Relaxed structures: Ni3Zn

In Ni3Zn, every Zn atom was replaced by Li or Cd. Each began in the structure of Ni3Zn, and the atoms and the lattice relaxed within its symmetry.

Ni3Zn (I4/mmm), spin-polarized, relaxed in PBEsol (VASP):
{"group": "I4/mmm", "cell": {"a": 3.538, "c": 13.936}, "sites": [["Ni", "4c", 0, 0.5, 0], ["Ni", "4d", 0, 0.5, 0.25], ["Ni", "4e", 0, 0, 0.1256], ["Zn", "4e", 0, 0, 0.3754]]}

Ni3Li (I4/mmm), spin-polarized, relaxed in PBEsol (VASP):
{"group": "I4/mmm", "cell": {"a": 3.474, "c": 13.756}, "sites": [["Li", "4e", 0, 0, 0.3766], ["Ni", "4c", 0, 0.5, 0], ["Ni", "4d", 0, 0.5, 0.25], ["Ni", "4e", 0, 0, 0.1256]]}

Ni3Cd (I4/mmm), spin-polarized, relaxed in PBEsol (VASP):
{"group": "I4/mmm", "cell": {"a": 3.683, "c": 14.614}, "sites": [["Cd", "4e", 0, 0, 0.375], ["Ni", "4c", 0, 0.5, 0], ["Ni", "4d", 0, 0.5, 0.25], ["Ni", "4e", 0, 0, 0.1255]]}

Ni3Cd (I4/mmm), held on the lattice of Ni3Zn, spin-polarized, relaxed in PBEsol (VASP):
{"group": "I4/mmm", "cell": {"a": 3.538, "c": 13.936}, "sites": [["Cd", "4e", 0, 0, 0.3749], ["Ni", "4c", 0, 0.5, 0], ["Ni", "4d", 0, 0.5, 0.25], ["Ni", "4e", 0, 0, 0.1253]]}
